Relaxed structures: Zr2TaMn3

A uniaxial stress strained Zr2TaMn3 along [001]. Positive strain is tensile. The atoms and the rest of the lattice relaxed, so that the only stress is the imposed one.

Zr2TaMn3 (P4/mmm), spin-polarized, relaxed in optPBE-vdW (VASP):
{"group": "P4/mmm", "cell": {"a": 3.139, "c": 9.486}, "sites": [["Mn", "1d", 0.5, 0.5, 0.5], ["Mn", "2h", 0.5, 0.5, 0.1552], ["Ta", "1a", 0, 0, 0], ["Zr", "2g", 0, 0, 0.331]]}

Zr2TaMn3 (P4/mmm), -0.8% uniaxial strain along [001], spin-polarized, relaxed in PBEsol (VASP):
{"group": "P4/mmm", "cell": {"a": 3.103, "c": 9.276}, "sites": [["Mn", "1d", 0.5, 0.5, 0.5], ["Mn", "2h", 0.5, 0.5, 0.1559], ["Ta", "1a", 0, 0, 0], ["Zr", "2g", 0, 0, 0.3312]]}

Zr2TaMn3 (P4/mmm), -0.8% uniaxial strain along [001], spin-polarized, relaxed in optPBE-vdW (VASP):
{"group": "P4/mmm", "cell": {"a": 3.145, "c": 9.412}, "sites": [["Mn", "1d", 0.5, 0.5, 0.5], ["Mn", "2h", 0.5, 0.5, 0.1555], ["Ta", "1a", 0, 0, 0], ["Zr", "2g", 0, 0, 0.3312]]}

Zr2TaMn3 (P4/mmm), +0.8% uniaxial strain along [001], spin-polarized, relaxed in PBEsol (VASP):
{"group": "P4/mmm", "cell": {"a": 3.09, "c": 9.426}, "sites": [["Mn", "1d", 0.5, 0.5, 0.5], ["Mn", "2h", 0.5, 0.5, 0.1551], ["Ta", "1a", 0, 0, 0], ["Zr", "2g", 0, 0, 0.3309]]}

Zr2TaMn3 (P4/mmm), +0.8% uniaxial strain along [001], spin-polarized, relaxed in optPBE-vdW (VASP) (doubtful):
{"group": "P4/mmm", "cell": {"a": 3.135, "c": 9.564}, "sites": [["Mn", "1d", 0.5, 0.5, 0.5], ["Mn", "2h", 0.5, 0.5, 0.1551], ["Ta", "1a", 0, 0, 0], ["Zr", "2g", 0, 0, 0.3304]]}

Zr2TaMn3 (P4/mmm), +1.6% uniaxial strain along [001], spin-polarized, relaxed in PBEsol (VASP):
{"group": "P4/mmm", "cell": {"a": 3.084, "c": 9.5}, "sites": [["Mn", "1d", 0.5, 0.5, 0.5], ["Mn", "2h", 0.5, 0.5, 0.1548], ["Ta", "1a", 0, 0, 0], ["Zr", "2g", 0, 0, 0.3308]]}

Zr2TaMn3 (P4/mmm), +1.6% uniaxial strain along [001], spin-polarized, relaxed in optPBE-vdW (VASP):
{"group": "P4/mmm", "cell": {"a": 3.13, "c": 9.64}, "sites": [["Mn", "1d", 0.5, 0.5, 0.5], ["Mn", "2h", 0.5, 0.5, 0.1548], ["Ta", "1a", 0, 0, 0], ["Zr", "2g", 0, 0, 0.3302]]}

Zr2TaMn3 (P4/mmm), +1.6% uniaxial strain along [001], other dimensions held, spin-polarized, relaxed in PBEsol (VASP):
{"group": "P4/mmm", "cell": {"a": 3.096, "c": 9.5}, "sites": [["Mn", "1d", 0.5, 0.5, 0.5], ["Mn", "2h", 0.5, 0.5, 0.1546], ["Ta", "1a", 0, 0, 0], ["Zr", "2g", 0, 0, 0.3308]]}

Zr2TaMn3 (P4/mmm), +1.6% uniaxial strain along [001], other dimensions held, spin-polarized, relaxed in optPBE-vdW (VASP) (doubtful):
{"group": "P4/mmm", "cell": {"a": 3.141, "c": 9.64}, "sites": [["Mn", "1d", 0.5, 0.5, 0.5], ["Mn", "2h", 0.5, 0.5, 0.1546], ["Ta", "1a", 0, 0, 0], ["Zr", "2g", 0, 0, 0.3302]]}
